Tetragonal Ta2CoRu5 from first principles

Ta2CoRu5 was derived from TaCo3 (Pm-3m) by replacing 83.3% of the Co by Ru in an ordered pattern.

How was it computed?
We optimised the atoms and lattice with plane-wave r2SCAN in our DFT code, keeping the symmetry. For comparison we relaxed it with the hybrid HSE06 (our DFT code) and PBEsol (our DFT code).

Computing times, on virtual CPUs of a shared AMD EPYC server
Method | k-points | One run
r2SCAN (our DFT code) | 9×9×9 | 1.7 min on 1 CPU
PBEsol (our DFT code) | 9×9×9 | 47 s on 1 CPU
r2SCAN+rVV10 (VASP) | 9×9×9 | not given
HSE06 (our DFT code) | 7×7×7 | 63 s on 6 CPUs
RPA@r2SCAN (VASP) | n/a | not given
One run is the wall time to compute the 8-atom cell from scratch, at fixed geometry with those k-points, plus any analysis of its bands, orbitals and charges, which differs between methods. The RPA's time for a cell covers about twenty starts of its program, on the primitive cell and several k-meshes, which count as one run.

The properties listed below are for a state with no moment on Co. HSE06 tends to make a metal's bands too wide and its moments too large, so a GGA is often nearer to measurement. The density of states is a broadened average over interpolated bands, and can be 20% or more from the value at the Fermi level itself.

Where are the atoms?
data_Ta2CoRu5
_symmetry_space_group_name_H-M 'I4/mmm'
_symmetry_Int_Tables_number 139
_cell_length_a 5.427
_cell_length_b 5.427
_cell_length_c 7.662
_cell_angle_alpha 90
_cell_angle_beta 90
_cell_angle_gamma 90
loop_
_atom_site_label
_atom_site_fract_x
_atom_site_fract_y
_atom_site_fract_z
Ru1 0.25 0.25 0.25
Ru2 0 0 0
Co1 0 0 0.5
Ta1 0 0.5 0

What does the calculation predict?
Formation energy (eV/atom): r2SCAN gives −0.161, HSE06 gives −0.142, PBEsol gives −0.177
Volume per atom (Å³): r2SCAN gives 14.10, HSE06 gives 13.91, PBEsol gives 13.92
Bulk modulus (GPa): HSE06 gives 306, PBEsol gives 298
Density of states within 0.4 eV of E_F (states/eV per atom): r2SCAN gives 1.06, HSE06 gives 0.80, PBEsol gives 1.10
Shear modulus (GPa): HSE06 gives 140, PBEsol gives 138

It has no band gap in r2SCAN, and the states at the Fermi level are mainly Ru d. It has none in HSE06 either. The machine-learned potential SevenNet-0 disagrees on the shear modulus, giving 39 GPa.

What is known of its stability?
At 0 K, r2SCAN finds no imaginary vibration at the zone centre. Its r2SCAN energy of mixing from TaCo3 and TaRu3 in the Pm-3m structure is +21 meV/atom. The RPA's numerical error is about 5 meV per atom in a crystal with a clear gap and 15 in one without, or at times three times that, so it doesn't resolve smaller differences. Its formation energies count from magnetic elements whose own energies can be 0.1 to 0.2 eV per atom off. Between two structures, the frozen 4f shell of Ta can add up to 5 meV per atom for each 1% by which their volumes differ. In RPA@r2SCAN (VASP), at the r2SCAN geometry, this crystal's formation energy from the elements is −0.173 eV/atom, and its energy of mixing from TaCo3 and TaRu3 in the Pm-3m structure is 13.7 meV/atom.